Computed properties of LaAlCl6 (C2)

LaAlCl6 was modelled from YAlCl6 (C2) by replacing Y by La.

The geometry is from HSE06+D3 (VASP, 500 eV cutoff) under symmetry constraints. Single-point runs followed with mBJ (VASP). Values from r2SCAN+D3(BJ) (VASP) and the machine-learned potential PET-OMAD-S+D3(BJ) follow a separate relaxation.

Computing times, on virtual CPUs of a shared Intel Xeon server
Method | k-points | One run
HSE06+D3 (VASP) | 3×3×3 | 6 min on 16 CPUs
r2SCAN+D3(BJ) (VASP) | 5×5×4 | 4.4 min on 2 CPUs
mBJ (VASP) | 5×5×4 | 15 min on 1 CPU
mTASK (VASP) | 5×5×4 | 6.2 min on 1 CPU
PBEsol0 (VASP) | 3×3×2 | 92 s on 8 CPUs
HSE06+BSE (VASP) | 4×4×4 | 16 min on 16 CPUs
PET-OMAD-S+D3(BJ) | n/a | under 1 s on 1 CPU
One run is the wall time to compute the 8-atom cell from scratch, at fixed geometry with those k-points, plus any analysis of its bands, orbitals and charges, which differs between methods. Semilocal runs correct the energies, forces and stresses of HSE06+D3 (VASP) for a coarse k-mesh, and a single run's time leaves them out. The time of a method with +BSE in its name includes its semilocal bands and screening, but not the run whose gap it borrows.

HSE06+D3 (VASP): In tests on layered crystals, this functional mostly had a layer's own lattice within 1%, but put the layers 2 to 3% too far apart. The HSE06+D3 k-mesh is coarse, which can put its gap about 0.05 eV off.

The crystal is monoclinic (C2). Its primitive cell in POSCAR format:
LaAlCl6
1.0
3.3835 5.8317 -0.0313
-6.7422 -0.0066 -0.0313
1.1512 -1.9965 5.9749
Al Cl La
1 6 1
Direct
0.6684 0.3316 0
0.0256 0.4085 0.2356
0.5915 0.9744 0.7644
0.8739 0.5375 0.7787
0.4625 0.1261 0.2213
0.7491 0.6942 0.2319
0.3058 0.2509 0.7681
0.9994 0.0006 0

La has 6 Cl at 2.78 to 2.80 Å; Al has 6 Cl at 2.32 to 2.35 Å.

Method | Band gap (eV) | Formation energy (eV/atom) | Volume per atom (Å³)
HSE06+D3 | 5.84 | n/a | 29.24
r2SCAN+D3(BJ) | 4.76 | −2.235 | 27.67
PET-OMAD-S+D3(BJ) | n/a | −1.850 | 26.87
mBJ | 4.12 | n/a | n/a

In HSE06+D3 the conduction edge is mainly La d and Al s.

At 0 K, PET-OMAD-S+D3(BJ) finds it unstable, with imaginary vibration at the zone centre (down to 39i cm⁻¹).